Relaxed structures: PbZrO3

In PbZrO3, every Zr atom was replaced by Ti or Sn. Each began in the structure of PbZrO3, and the atoms and the lattice relaxed within its symmetry.

PbZrO3 (Amm2), unstable to distortion according to a learned potential, relaxed in PBE (VASP):
{"group": "Amm2", "cell": {"a": 4.165, "b": 5.926, "c": 6.08}, "sites": [["O", "2a", 0, 0, 0.5572], ["O", "4e", 0.5, 0.2357, 0.7964], ["Pb", "2a", 0, 0, 0.9488], ["Zr", "2b", 0.5, 0, 0.5082]]}

PbSnO3 (Amm2), unstable to distortion according to a learned potential, relaxed in PBE (VASP):
{"group": "Amm2", "cell": {"a": 4.13, "b": 5.868, "c": 5.929}, "sites": [["O", "2a", 0, 0, 0.5518], ["O", "4e", 0.5, 0.2308, 0.7919], ["Pb", "2a", 0, 0, 0.9597], ["Sn", "2b", 0.5, 0, 0.5115]]}

PbTiO3 (Amm2), held on the lattice of PbZrO3, relaxed in PBE (VASP):
{"group": "Amm2", "cell": {"a": 4.165, "b": 5.926, "c": 6.08}, "sites": [["O", "2a", 0, 0, 0.5556], ["O", "4e", 0.5, 0.2451, 0.3114], ["Pb", "2a", 0, 0, 0.9397], ["Ti", "2b", 0.5, 0, 0.4889]]}
